Relaxed structures: Cu6CoNi

In Cu6CoNi, every Cu atom was replaced by Ti, Fe or Re. Each began in the structure of Cu6CoNi, and the atoms and the lattice relaxed within its symmetry.

Cu6CoNi (P-6m2), spin-polarized, relaxed in r2SCAN (VASP):
{"group": "P-6m2", "cell": {"a": 2.5, "c": 16.656}, "sites": [["Co", "1b", 0, 0, 0.5], ["Cu", "2g", 0, 0, 0.248], ["Cu", "2h", "1/3", "2/3", 0.1225], ["Cu", "2h", "1/3", "2/3", 0.3738], ["Ni", "1a", 0, 0, 0]]}

Ti6CoNi (P-6m2), relaxed in PBEsol (VASP):
{"group": "P-6m2", "cell": {"a": 2.872, "c": 16.739}, "sites": [["Co", "1b", 0, 0, 0.5], ["Ni", "1a", 0, 0, 0], ["Ti", "2g", 0, 0, 0.2516], ["Ti", "2h", "1/3", "2/3", 0.1163], ["Ti", "2h", "1/3", "2/3", 0.3908]]}

Fe6CoNi (P-6m2), spin-polarized, relaxed in PBEsol (VASP):
{"group": "P-6m2", "cell": {"a": 2.43, "c": 15.539}, "sites": [["Co", "1b", 0, 0, 0.5], ["Fe", "2g", 0, 0, 0.2521], ["Fe", "2h", "1/3", "2/3", 0.13], ["Fe", "2h", "1/3", "2/3", 0.374], ["Ni", "1a", 0, 0, 0]]}

Re6CoNi (P-6m2), relaxed in PBEsol (VASP):
{"group": "P-6m2", "cell": {"a": 2.716, "c": 17.033}, "sites": [["Co", "1b", 0, 0, 0.5], ["Ni", "1a", 0, 0, 0], ["Re", "2g", 0, 0, 0.2497], ["Re", "2h", "1/3", "2/3", 0.1212], ["Re", "2h", "1/3", "2/3", 0.3823]]}

Re6CoNi (P-6m2), held on the lattice of Cu6CoNi, relaxed in r2SCAN (VASP):
{"group": "P-6m2", "cell": {"a": 2.501, "c": 16.654}, "sites": [["Co", "1b", 0, 0, 0.5], ["Ni", "1a", 0, 0, 0], ["Re", "2g", 0, 0, 0.2502], ["Re", "2h", "1/3", "2/3", 0.119], ["Re", "2h", "1/3", "2/3", 0.3828]]}

Re6CoNi (P-6m2), held on the lattice of Cu6CoNi, relaxed in PBEsol (VASP):
{"group": "P-6m2", "cell": {"a": 2.489, "c": 16.53}, "sites": [["Co", "1b", 0, 0, 0.5], ["Ni", "1a", 0, 0, 0], ["Re", "2g", 0, 0, 0.2502], ["Re", "2h", "1/3", "2/3", 0.1189], ["Re", "2h", "1/3", "2/3", 0.383]]}
